Relaxed structures: HfOs2

Films of HfOs2 with (10-10) faces were cut to different thicknesses. Each has the bulk's composition, and bare surfaces. The in-plane lattice was held at the bulk's, and all atoms relaxed.

HfOs2 (P63/mmc), relaxed in PBE:
{"group": "P6_3/mmc", "cell": {"a": 5.209, "c": 8.571}, "sites": [["Hf", "4f", "1/3", "2/3", 0.0669], ["Os", "2a", 0, 0, 0], ["Os", "6h", 0.1728, 0.3455, 0.75]]}

The (10-10) surface of HfOs2 (P63/mmc), 4.5 Å film, relaxed in PBE:
12
Lattice="5.2087 0 0 0 8.5707 0 0 0 16.1173" pbc="T T F"
Os 2.604 2.143 6.514
Hf 0 0.553 6.655
Hf 0 3.732 6.655
Os 1.216 6.428 7.413
Os 3.993 6.428 7.413
Os 2.604 0 8.059
Os 2.604 4.285 8.059
Os 1.216 2.143 8.704
Os 3.993 2.143 8.704
Hf 0 4.838 9.462
Hf 0 8.018 9.462
Os 2.604 6.428 9.603

The (10-10) surface of HfOs2 (P63/mmc), 9.0 Å film, relaxed in PBE:
24
Lattice="5.2087 0 0 0 8.5707 0 0 0 20.6282" pbc="T T F"
Os 2.604 2.143 6.494
Hf 0 0.55 6.728
Hf 0 3.735 6.728
Os 1.203 6.428 7.41
Os 4.006 6.428 7.41
Os 2.604 0.015 7.846
Os 2.604 4.271 7.846
Os 1.276 2.143 8.811
Os 3.932 2.143 8.811
Hf 0 4.872 9.62
Os 2.604 6.428 9.617
Hf 0 7.984 9.62
Hf 2.604 0.587 11.009
Os 0 2.143 11.011
Hf 2.604 3.698 11.009
Os 1.328 6.428 11.817
Os 3.881 6.428 11.817
Os 0 4.3 12.782
Os 0 8.556 12.782
Os 1.402 2.143 13.218
Os 3.807 2.143 13.218
Hf 2.604 4.836 13.9
Hf 2.604 8.02 13.9
Os 0 6.428 14.134

The (10-10) surface of HfOs2 (P63/mmc), 13.5 Å film, relaxed in PBE:
36
Lattice="5.2087 0 0 0 8.5707 0 0 0 25.139" pbc="T T F"
Os 2.604 2.143 6.519
Hf 0 0.547 6.711
Hf 0 3.738 6.711
Os 1.201 6.428 7.394
Os 4.008 6.428 7.394
Os 2.604 0.01 7.854
Os 2.604 4.276 7.854
Os 1.265 2.143 8.814
Os 3.944 2.143 8.814
Hf 0 4.864 9.611
Os 2.604 6.428 9.599
Hf 0 7.992 9.611
Os 0 2.143 11.023
Hf 2.604 0.59 11.057
Hf 2.604 3.696 11.057
Os 1.36 6.428 11.807
Os 3.849 6.428 11.807
Os 0 0 12.57
Os 0 4.285 12.57
Os 1.36 2.143 13.332
Os 3.849 2.143 13.332
Hf 2.604 4.875 14.082
Os 0 6.428 14.116
Hf 2.604 7.981 14.082
Hf 0 0.579 15.528
Os 2.604 2.143 15.54
Hf 0 3.707 15.528
Os 1.265 6.428 16.325
Os 3.944 6.428 16.325
Os 2.604 4.295 17.285
Os 2.604 8.561 17.285
Os 1.201 2.143 17.745
Os 4.008 2.143 17.745
Hf 0 4.832 18.428
Hf 0 8.024 18.428
Os 2.604 6.428 18.621
